Relaxed structures: MgHf2O5

In MgHf2O5, a fraction x of the Mg atoms was replaced by Zn. Every composition used one cell of 16 atoms with 2 of these sites, and the atoms and the lattice relaxed.

MgZnHf4O10 (Amm2), relaxed in PBEsol (VASP):
{"group": "Amm2", "cell": {"a": 10.414, "b": 3.934, "c": 10.254}, "sites": [["Hf", "4c", 0.1835, 0, 0.862], ["Hf", "4c", 0.3192, 0, 0.1376], ["Mg", "2b", 0.5, 0, 0.8147], ["O", "2a", 0, 0, 0.7748], ["O", "2b", 0.5, 0, 0.2275], ["O", "4c", 0.1383, 0, 0.0491], ["O", "4c", 0.1899, 0, 0.3081], ["O", "4c", 0.3176, 0, 0.6936], ["O", "4c", 0.3634, 0, 0.9512], ["Zn", "2a", 0, 0, 0.1796]]}

ZnHf2O5 (Cmcm), relaxed in r2SCAN (VASP):
{"group": "Cmcm", "cell": {"a": 3.936, "b": 10.267, "c": 10.491}, "sites": [["Hf", "8f", 0, 0.1384, 0.5683], ["O", "4c", 0, 0.2256, 0.75], ["O", "8f", 0, 0.0488, 0.1116], ["O", "8f", 0, 0.3088, 0.0609], ["Zn", "4c", 0, 0.1776, 0.25]]}
